Relaxed structures: ZrWO5

Biaxial strain was applied to ZrWO5 in the (010) plane. Positive strain is tensile. Indices refer to the conventional cell of the ordered crystal (Pmn21). The atoms and the rest of the lattice relaxed, so that the only stress is the imposed one.

ZrWO5 (Pmn21), unstable to distortion according to a learned potential, relaxed in PBEsol (VASP):
{"group": "Pmn2_1", "cell": {"a": 3.839, "b": 3.906, "c": 13.391}, "sites": [["O", "2a", 0, 0.0218, 0.6694], ["O", "2a", 0, 0.475, 0.1503], ["O", "2a", 0, 0.4947, 0.8748], ["O", "2a", 0, 0.9846, 0.0133], ["O", "2a", 0, 0.9971, 0.2949], ["W", "2a", 0, 0.9316, 0.1453], ["Zr", "2a", 0, 0.9947, 0.852]]}

ZrWO5 (Pmn21), +1.2% biaxial strain in the (010) plane, relaxed in PBEsol (VASP):
{"group": "Pmn2_1", "cell": {"a": 3.885, "b": 3.882, "c": 13.552}, "sites": [["O", "2a", 0, 0.018, 0.6697], ["O", "2a", 0, 0.4802, 0.1508], ["O", "2a", 0, 0.4962, 0.8758], ["O", "2a", 0, 0.9875, 0.0142], ["O", "2a", 0, 0.9979, 0.2945], ["W", "2a", 0, 0.9422, 0.1449], ["Zr", "2a", 0, 0.9963, 0.8501]]}

ZrWO5 (Pmn21), +2.4% biaxial strain in the (010) plane, relaxed in PBEsol (VASP):
{"group": "Pmn2_1", "cell": {"a": 3.931, "b": 3.858, "c": 13.713}, "sites": [["O", "2a", 0, 0.0156, 0.6706], ["O", "2a", 0, 0.4832, 0.1514], ["O", "2a", 0, 0.4972, 0.8761], ["O", "2a", 0, 0.9895, 0.0157], ["O", "2a", 0, 0.9984, 0.294], ["W", "2a", 0, 0.9504, 0.1448], ["Zr", "2a", 0, 0.9974, 0.8474]]}

ZrWO5 (Pmn21), +3.6% biaxial strain in the (010) plane, relaxed in PBEsol (VASP) (doubtful: the cell's symmetry or starting geometry may have kept it from a lower structure):
{"group": "Amm2", "cell": {"a": 3.81, "b": 3.977, "c": 13.873}, "sites": [["O", "2a", 0, 0, 0.3288], ["O", "2a", 0, 0, 0.7063], ["O", "2a", 0, 0, 0.9828], ["O", "2b", 0.5, 0, 0.1229], ["O", "2b", 0.5, 0, 0.8473], ["W", "2a", 0, 0, 0.8554], ["Zr", "2a", 0, 0, 0.1565]]}

ZrWO5 (Pmn21), +3.6% biaxial strain in the (010) plane, other dimensions held, relaxed in PBEsol (VASP):
{"group": "Pmn2_1", "cell": {"a": 3.977, "b": 3.906, "c": 13.873}, "sites": [["O", "2a", 0, 0.0187, 0.6726], ["O", "2a", 0, 0.4841, 0.1521], ["O", "2a", 0, 0.4968, 0.8721], ["O", "2a", 0, 0.9885, 0.0184], ["O", "2a", 0, 0.9992, 0.2935], ["W", "2a", 0, 0.9432, 0.146], ["Zr", "2a", 0, 0.9971, 0.8453]]}
